Relaxed structures: Zn3Al5

In Zn3Al5, one Zn atom in 12 (next to 8 Al and 4 Zn) was replaced by Mg, Ga or Sn. All runs used one cell of 32 atoms, in which the atoms and the lattice relaxed.

Zn3Al5 (P2/m), relaxed in r2SCAN (VASP):
{"group": "P2/m", "cell": {"a": 4.77, "b": 2.803, "c": 9.238, "beta": 90.8}, "sites": [["Al", "1a", 0, 0, 0], ["Al", "1c", 0, 0, 0.5], ["Al", "1e", 0.5, 0.5, 0], ["Al", "2m", 0.3353, 0, 0.7487], ["Zn", "1h", 0.5, 0.5, 0.5], ["Zn", "2n", 0.1655, 0.5, 0.2496]]}

Zn3Al5 (P2/m), relaxed in PBEsol (VASP):
{"group": "P2/m", "cell": {"a": 4.779, "b": 2.811, "c": 9.256, "beta": 90.8}, "sites": [["Al", "1a", 0, 0, 0], ["Al", "1c", 0, 0, 0.5], ["Al", "1e", 0.5, 0.5, 0], ["Al", "2m", 0.338, 0, 0.7476], ["Zn", "1h", 0.5, 0.5, 0.5], ["Zn", "2n", 0.1635, 0.5, 0.2501]]}

Mg substituting for Zn (next to 8 Al and 4 Zn) in Zn3Al5 (P2/m), 1 in 12, relaxed in r2SCAN (VASP):
{"group": "C2/m", "cell": {"a": 9.588, "b": 11.264, "c": 10.37, "beta": 116.63}, "sites": [["Al", "4e", 0.25, 0.25, 0], ["Al", "4g", 0, 0.1249, 0], ["Al", "4g", 0, 0.3744, 0], ["Al", "4i", 0.2499, 0.5, 0.9991], ["Al", "8j", 0.2079, 0.3753, 0.7502], ["Al", "8j", 0.2119, 0.1269, 0.752], ["Al", "8j", 0.2431, 0.3744, 0.498], ["Mg", "2c", 0, 0, 0.5], ["Zn", "2d", 0, 0.5, 0.5], ["Zn", "4h", 0, 0.2498, 0.5], ["Zn", "4i", 0.0394, 0.5, 0.2462], ["Zn", "4i", 0.0409, 0, 0.2479], ["Zn", "8j", 0.0406, 0.2484, 0.2495]]}

Mg substituting for Zn (next to 8 Al and 4 Zn) in Zn3Al5 (P2/m), 1 in 12, relaxed in PBEsol (VASP):
{"group": "C2/m", "cell": {"a": 9.592, "b": 11.299, "c": 10.395, "beta": 116.47}, "sites": [["Al", "4e", 0.25, 0.25, 0], ["Al", "4g", 0, 0.1249, 0], ["Al", "4g", 0, 0.3743, 0], ["Al", "4i", 0.2498, 0.5, 0.9987], ["Al", "8j", 0.2063, 0.3752, 0.749], ["Al", "8j", 0.2111, 0.1269, 0.7516], ["Al", "8j", 0.2424, 0.3743, 0.4973], ["Mg", "2c", 0, 0, 0.5], ["Zn", "2d", 0, 0.5, 0.5], ["Zn", "4h", 0, 0.2496, 0.5], ["Zn", "4i", 0.04, 0.5, 0.2467], ["Zn", "4i", 0.0414, 0, 0.2481], ["Zn", "8j", 0.0413, 0.2477, 0.2501]]}

Ga substituting for Zn (next to 8 Al and 4 Zn) in Zn3Al5 (P2/m), 1 in 12, relaxed in r2SCAN (VASP):
{"group": "C2/m", "cell": {"a": 9.608, "b": 11.221, "c": 10.349, "beta": 117.21}, "sites": [["Al", "4e", 0.25, 0.25, 0], ["Al", "4g", 0, 0.1253, 0], ["Al", "4g", 0, 0.3748, 0], ["Al", "4i", 0.2496, 0.5, 0.9999], ["Al", "8j", 0.2049, 0.3752, 0.7494], ["Al", "8j", 0.2069, 0.1255, 0.7499], ["Al", "8j", 0.249, 0.3746, 0.5005], ["Ga", "2c", 0, 0, 0.5], ["Zn", "2d", 0, 0.5, 0.5], ["Zn", "4h", 0, 0.2536, 0.5], ["Zn", "4i", 0.0431, 0, 0.2456], ["Zn", "4i", 0.0441, 0.5, 0.2489], ["Zn", "8j", 0.043, 0.2491, 0.2495]]}

Ga substituting for Zn (next to 8 Al and 4 Zn) in Zn3Al5 (P2/m), 1 in 12, relaxed in PBEsol (VASP):
{"group": "C2/m", "cell": {"a": 9.678, "b": 11.2, "c": 10.38, "beta": 117.37}, "sites": [["Al", "4e", 0.25, 0.25, 0], ["Al", "4g", 0, 0.125, 0], ["Al", "4g", 0, 0.3748, 0], ["Al", "4i", 0.2495, 0.5, 0], ["Al", "8j", 0.2022, 0.3753, 0.7479], ["Al", "8j", 0.2053, 0.1257, 0.7487], ["Al", "8j", 0.2481, 0.3746, 0.5002], ["Ga", "2c", 0, 0, 0.5], ["Zn", "2d", 0, 0.5, 0.5], ["Zn", "4h", 0, 0.2531, 0.5], ["Zn", "4i", 0.0447, 0, 0.2471], ["Zn", "4i", 0.0454, 0.5, 0.2496], ["Zn", "8j", 0.0442, 0.2484, 0.2499]]}

Sn substituting for Zn (next to 8 Al and 4 Zn) in Zn3Al5 (P2/m), 1 in 12, relaxed in r2SCAN (VASP):
{"group": "C2/m", "cell": {"a": 9.782, "b": 11.218, "c": 10.399, "beta": 117.17}, "sites": [["Al", "4e", 0.25, 0.25, 0], ["Al", "4g", 0, 0.1262, 0], ["Al", "4g", 0, 0.3747, 0], ["Al", "4i", 0.2498, 0.5, 0.0002], ["Al", "8j", 0.2046, 0.3755, 0.7511], ["Al", "8j", 0.2153, 0.128, 0.7561], ["Al", "8j", 0.2396, 0.3728, 0.4987], ["Sn", "2c", 0, 0, 0.5], ["Zn", "2d", 0, 0.5, 0.5], ["Zn", "4h", 0, 0.2577, 0.5], ["Zn", "4i", 0.0424, 0.5, 0.2476], ["Zn", "4i", 0.0454, 0, 0.2406], ["Zn", "8j", 0.0415, 0.2464, 0.2492]]}

Sn substituting for Zn (next to 8 Al and 4 Zn) in Zn3Al5 (P2/m), 1 in 12, relaxed in PBEsol (VASP):
{"group": "C2/m", "cell": {"a": 9.832, "b": 11.226, "c": 10.429, "beta": 117.29}, "sites": [["Al", "4e", 0.25, 0.25, 0], ["Al", "4g", 0, 0.126, 0], ["Al", "4g", 0, 0.3747, 0], ["Al", "4i", 0.2499, 0, 0.9993], ["Al", "8j", 0.203, 0.3756, 0.7501], ["Al", "8j", 0.2145, 0.1283, 0.755], ["Al", "8j", 0.239, 0.3729, 0.4983], ["Sn", "2c", 0, 0, 0.5], ["Zn", "2d", 0, 0.5, 0.5], ["Zn", "4h", 0, 0.2579, 0.5], ["Zn", "4i", 0.0423, 0.5, 0.2476], ["Zn", "4i", 0.0467, 0, 0.2419], ["Zn", "8j", 0.0422, 0.246, 0.25]]}
